Relaxed structures: Si3GeO8

In Si3GeO8, every Ge atom was replaced by C or Sn. Each began in the structure of Si3GeO8, and the atoms and the lattice relaxed within its symmetry.

Si3CO8 (P1), relaxed in PBEsol:
12
Lattice="4.5589 -0.0734 -0.1364 -1.5626 6.54 -0.3561 -1.5046 -3.5734 5.97" pbc="T T T"
O 2.646 6.278 -0.394
O 0.799 4.887 0.89
Si 3.575 -0.579 1.408
O -0.844 2.876 1.684
O 2.906 0.765 2.076
Si -0.213 4.362 2.05
O 0.147 -1.11 2.537
C -1.044 1.953 2.719
O 0.175 1.602 3.294
O -1.837 2.512 3.724
O 2.197 -2.359 3.791
Si 1.165 2.732 3.969

SnSi3O8 (P1), relaxed in PBEsol:
12
Lattice="5.0547 0.2325 0.0036 -1.2902 7.0827 0.2103 -1.7101 -3.4554 6.1872" pbc="T T T"
O 3.072 7.1 0.241
Si 4.011 -0.3 1.571
O 1.575 5.634 1.838
O -0.234 3.67 1.892
O 0.328 -0.939 2.344
O 3.403 1.026 2.3
Si 0.256 5.067 2.596
Sn -0.865 2.316 3.17
O 0.627 4.738 4.156
O -2.114 3.203 4.348
O 0.658 2.063 4.362
Si 1.398 3.451 4.828

SnSi3O8 (P1), held on the lattice of Si3GeO8, relaxed in r2SCAN:
12
Lattice="4.9464 0.1055 -0.0269 -1.4344 6.928 0.0438 -1.6231 -3.4711 6.0901" pbc="T T T"
O 4.163 0.252 0.07
O 1.391 5.257 1.36
Si 3.895 -0.469 1.483
O -0.429 3.351 1.722
O 0.361 -1.056 2.127
Si 0.119 4.788 2.248
O 3.223 0.603 2.5
Sn -0.978 2.141 3.158
O 0.611 4.61 3.792
O 0.644 1.982 4.212
O -2.058 3.213 4.347
Si 1.313 3.406 4.638

SnSi3O8 (P1), held on the lattice of Si3GeO8, relaxed in PBEsol:
12
Lattice="4.9606 0.1088 -0.0248 -1.4343 6.9409 0.0358 -1.627 -3.4856 6.1115" pbc="T T T"
O 4.175 0.253 0.07
O 1.405 5.262 1.365
Si 3.909 -0.467 1.492
O -0.426 3.357 1.709
O 0.368 -1.048 2.144
Si 0.124 4.795 2.256
O 3.223 0.611 2.508
Sn -0.975 2.149 3.156
O 0.607 4.617 3.81
O 0.651 1.965 4.214
O -2.057 3.214 4.359
Si 1.317 3.399 4.644
